Relaxed structures: MgV2O6

In MgV2O6, a fraction x of the V atoms was replaced by As. Every composition used one cell of 9 atoms with 2 of these sites, and the atoms and the lattice relaxed.

MgAs2O6 (C2/m), relaxed in LDA (CP2K):
{"group": "C2/m", "cell": {"a": 9.496, "b": 3.692, "c": 6.269, "beta": 102.27}, "sites": [["As", "4i", 0.2291, 0, 0.1823], ["Mg", "2c", 0, 0, 0.5], ["O", "4i", 0.0645, 0, 0.2204], ["O", "4i", 0.1287, 0.5, 0.6089], ["O", "4i", 0.248, 0.5, 0.1028]]}
